Relaxed structures: Mg2Cd2S3Te

In Mg2Cd2S3Te, one Te atom in 4 was replaced by As, I or Bi. All runs used one cell of 32 atoms, in which the atoms and the lattice relaxed.

Mg2Cd2S3Te (R3m), relaxed in SOGGA (VASP):
{"group": "R3m", "cell": {"a": 4.173, "c": 41.137}, "sites": [["Cd", "3a", 0, 0, 0.0016], ["Cd", "3a", 0, 0, 0.749], ["Mg", "3a", 0, 0, 0.2566], ["Mg", "3a", 0, 0, 0.4932], ["S", "3a", 0, 0, 0.0629], ["S", "3a", 0, 0, 0.3158], ["S", "3a", 0, 0, 0.8104], ["Te", "3a", 0, 0, 0.5605]]}

As substituting for Te in Mg2Cd2S3Te (R3m), 1 in 4, spin-polarized, relaxed in r2SCAN (our DFT code):
{"group": "R3m", "cell": {"a": 8.339, "c": 41.666}, "sites": [["As", "3a", 0, 0, 0.5594], ["Cd", "3a", 0, 0, 0.0007], ["Cd", "3a", 0, 0, 0.7496], ["Cd", "9b", 0.0007, 0.5003, 0.7497], ["Cd", "9b", 0.167, 0.3341, 0.3352], ["Mg", "3a", 0, 0, 0.2565], ["Mg", "3a", 0, 0, 0.4969], ["Mg", "9b", 0.0218, 0.5109, 0.2558], ["Mg", "9b", 0.1673, 0.3347, 0.827], ["S", "3a", 0, 0, 0.062], ["S", "3a", 0, 0, 0.3149], ["S", "3a", 0, 0, 0.8108], ["S", "9b", 0.0001, 0.5, 0.0627], ["S", "9b", 0.0015, 0.5007, 0.3143], ["S", "9b", 0.1671, 0.3341, 0.1441], ["Te", "9b", 0.0028, 0.5014, 0.5608]]}

As substituting for Te in Mg2Cd2S3Te (R3m), 1 in 4, spin-polarized, relaxed in PBEsol (our DFT code):
{"group": "R3m", "cell": {"a": 8.275, "c": 41.481}, "sites": [["As", "3a", 0, 0, 0.5591], ["Cd", "3a", 0, 0, 0.0011], ["Cd", "3a", 0, 0, 0.7494], ["Cd", "9b", 0.0006, 0.5003, 0.7495], ["Cd", "9b", 0.167, 0.334, 0.3355], ["Mg", "3a", 0, 0, 0.2568], ["Mg", "3a", 0, 0, 0.4966], ["Mg", "9b", 0.0236, 0.5118, 0.2563], ["Mg", "9b", 0.1674, 0.3348, 0.8266], ["S", "3a", 0, 0, 0.0621], ["S", "3a", 0, 0, 0.3154], ["S", "3a", 0, 0, 0.8103], ["S", "9b", 0.0001, 0.5, 0.0627], ["S", "9b", 0.0011, 0.5006, 0.315], ["S", "9b", 0.1673, 0.3345, 0.1437], ["Te", "9b", 0.004, 0.502, 0.5605]]}

As substituting for Te in Mg2Cd2S3Te (R3m), 1 in 4, spin-polarized, relaxed in SOGGA (VASP):
{"group": "R3m", "cell": {"a": 8.251, "c": 41.431}, "sites": [["As", "3a", 0, 0, 0.4412], ["Cd", "3a", 0, 0, 0.2504], ["Cd", "3a", 0, 0, 0.9989], ["Cd", "9b", 0.0007, 0.5003, 0.9978], ["Cd", "9b", 0.167, 0.3341, 0.5837], ["Mg", "3a", 0, 0, 0.5036], ["Mg", "3a", 0, 0, 0.7432], ["Mg", "9b", 0.0015, 0.5007, 0.5068], ["Mg", "9b", 0.1789, 0.3578, 0.077], ["S", "3a", 0, 0, 0.1896], ["S", "3a", 0, 0, 0.6846], ["S", "3a", 0, 0, 0.9379], ["S", "9b", 0.0012, 0.5006, 0.1897], ["S", "9b", 0.1667, 0.3334, 0.2706], ["S", "9b", 0.1673, 0.3345, 0.0184], ["Te", "9b", 0.1689, 0.3378, 0.7729]]}

I substituting for Te in Mg2Cd2S3Te (R3m), 1 in 4, relaxed in r2SCAN (our DFT code):
{"group": "R3m", "cell": {"a": 8.454, "c": 41.765}, "sites": [["Cd", "3a", 0, 0, 0.2515], ["Cd", "3a", 0, 0, 0.9979], ["Cd", "9b", 0.167, 0.334, 0.5849], ["Cd", "9b", 0.1671, 0.3342, 0.3311], ["I", "3a", 0, 0, 0.4388], ["Mg", "3a", 0, 0, 0.5125], ["Mg", "3a", 0, 0, 0.7421], ["Mg", "9b", 0.0197, 0.5098, 0.7421], ["Mg", "9b", 0.1677, 0.3353, 0.8408], ["S", "3a", 0, 0, 0.1891], ["S", "3a", 0, 0, 0.6845], ["S", "3a", 0, 0, 0.9369], ["S", "9b", 0.1667, 0.3334, 0.27], ["S", "9b", 0.1667, 0.3334, 0.5221], ["S", "9b", 0.1674, 0.3347, 0.0183], ["Te", "9b", 0.0038, 0.5019, 0.4396]]}

I substituting for Te in Mg2Cd2S3Te (R3m), 1 in 4, relaxed in PBEsol (our DFT code):
{"group": "R3m", "cell": {"a": 8.397, "c": 41.446}, "sites": [["Cd", "3a", 0, 0, 0.002], ["Cd", "3a", 0, 0, 0.7483], ["Cd", "9b", 0.0006, 0.5003, 0.0024], ["Cd", "9b", 0.0008, 0.5004, 0.7482], ["I", "3a", 0, 0, 0.5608], ["Mg", "3a", 0, 0, 0.2585], ["Mg", "3a", 0, 0, 0.4871], ["Mg", "9b", 0.0019, 0.5009, 0.492], ["Mg", "9b", 0.1767, 0.3534, 0.5916], ["S", "3a", 0, 0, 0.0631], ["S", "3a", 0, 0, 0.3165], ["S", "3a", 0, 0, 0.8104], ["S", "9b", 0.0006, 0.5003, 0.8107], ["S", "9b", 0.0016, 0.5008, 0.3159], ["S", "9b", 0.1667, 0.3333, 0.3968], ["Te", "9b", 0.169, 0.338, 0.8934]]}

I substituting for Te in Mg2Cd2S3Te (R3m), 1 in 4, relaxed in SOGGA (VASP):
{"group": "R3m", "cell": {"a": 8.376, "c": 41.344}, "sites": [["Cd", "3a", 0, 0, 0.0019], ["Cd", "3a", 0, 0, 0.7484], ["Cd", "9b", 0.0005, 0.5003, 0.0025], ["Cd", "9b", 0.0008, 0.5004, 0.7483], ["I", "3a", 0, 0, 0.5607], ["Mg", "3a", 0, 0, 0.2586], ["Mg", "3a", 0, 0, 0.4871], ["Mg", "9b", 0.0018, 0.5009, 0.4918], ["Mg", "9b", 0.1768, 0.3537, 0.5916], ["S", "3a", 0, 0, 0.0631], ["S", "3a", 0, 0, 0.3167], ["S", "3a", 0, 0, 0.8105], ["S", "9b", 0, 0.5, 0.0635], ["S", "9b", 0.0006, 0.5003, 0.8108], ["S", "9b", 0.0018, 0.5009, 0.316], ["Te", "9b", 0.1692, 0.3384, 0.8932]]}

I substituting for Te in Mg2Cd2S3Te (R3m), 1 in 4, relaxed in HSE06 (our DFT code):
{"group": "R3m", "cell": {"a": 8.457, "c": 41.801}, "sites": [["Cd", "3a", 0, 0, 0.4982], ["Cd", "3a", 0, 0, 0.7514], ["Cd", "9b", 0.1671, 0.3341, 0.8311], ["Cd", "9b", 0.1671, 0.3342, 0.085], ["I", "3a", 0, 0, 0.9386], ["Mg", "3a", 0, 0, 0.0124], ["Mg", "3a", 0, 0, 0.242], ["Mg", "9b", 0.0207, 0.5104, 0.242], ["Mg", "9b", 0.1676, 0.3352, 0.3407], ["S", "3a", 0, 0, 0.1844], ["S", "3a", 0, 0, 0.4371], ["S", "3a", 0, 0, 0.6891], ["S", "9b", 0.0001, 0.5, 0.6889], ["S", "9b", 0.1667, 0.3333, 0.77], ["S", "9b", 0.1674, 0.3348, 0.5182], ["Te", "9b", 0.0042, 0.5021, 0.9396]]}

Bi substituting for Te in Mg2Cd2S3Te (R3m), 1 in 4, spin-polarized, relaxed in r2SCAN (our DFT code):
{"group": "R3m", "cell": {"a": 8.381, "c": 42.023}, "sites": [["Bi", "3a", 0, 0, 0.4422], ["Cd", "3a", 0, 0, 0.2505], ["Cd", "3a", 0, 0, 0.9976], ["Cd", "9b", 0.1671, 0.3343, 0.3313], ["Cd", "9b", 0.1672, 0.3344, 0.5843], ["Mg", "3a", 0, 0, 0.5088], ["Mg", "3a", 0, 0, 0.7437], ["Mg", "9b", 0.0002, 0.5001, 0.5063], ["Mg", "9b", 0.1673, 0.3345, 0.0754], ["S", "3a", 0, 0, 0.1896], ["S", "3a", 0, 0, 0.6854], ["S", "3a", 0, 0, 0.9374], ["S", "9b", 0.001, 0.5005, 0.6841], ["S", "9b", 0.1667, 0.3334, 0.2707], ["S", "9b", 0.1681, 0.3363, 0.5237], ["Te", "9b", 0.1674, 0.3347, 0.7725]]}

Bi substituting for Te in Mg2Cd2S3Te (R3m), 1 in 4, spin-polarized, relaxed in PBEsol (our DFT code):
{"group": "R3m", "cell": {"a": 8.31, "c": 41.884}, "sites": [["Bi", "3a", 0, 0, 0.4429], ["Cd", "3a", 0, 0, 0.2507], ["Cd", "3a", 0, 0, 0.9973], ["Cd", "9b", 0.1673, 0.3346, 0.3309], ["Cd", "9b", 0.1673, 0.3346, 0.5844], ["Mg", "3a", 0, 0, 0.5098], ["Mg", "3a", 0, 0, 0.7434], ["Mg", "9b", 0.1667, 0.3334, 0.84], ["Mg", "9b", 0.168, 0.3361, 0.0748], ["S", "3a", 0, 0, 0.1901], ["S", "3a", 0, 0, 0.6849], ["S", "3a", 0, 0, 0.9374], ["S", "9b", 0.0008, 0.5004, 0.6834], ["S", "9b", 0.1667, 0.3335, 0.2707], ["S", "9b", 0.1683, 0.3366, 0.5241], ["Te", "9b", 0.1678, 0.3356, 0.7728]]}

Bi substituting for Te in Mg2Cd2S3Te (R3m), 1 in 4, spin-polarized, relaxed in SOGGA (VASP):
{"group": "R3m", "cell": {"a": 8.283, "c": 41.847}, "sites": [["Bi", "3a", 0, 0, 0.4433], ["Cd", "3a", 0, 0, 0.2506], ["Cd", "3a", 0, 0, 0.9974], ["Cd", "9b", 0.1674, 0.3347, 0.5844], ["Cd", "9b", 0.1674, 0.3348, 0.3308], ["Mg", "3a", 0, 0, 0.5101], ["Mg", "3a", 0, 0, 0.7433], ["Mg", "9b", 0.1667, 0.3335, 0.84], ["Mg", "9b", 0.1685, 0.3369, 0.0746], ["S", "3a", 0, 0, 0.19], ["S", "3a", 0, 0, 0.6849], ["S", "3a", 0, 0, 0.9375], ["S", "9b", 0.0006, 0.5003, 0.6834], ["S", "9b", 0.1667, 0.3335, 0.2706], ["S", "9b", 0.1684, 0.3367, 0.5241], ["Te", "9b", 0.168, 0.3359, 0.773]]}
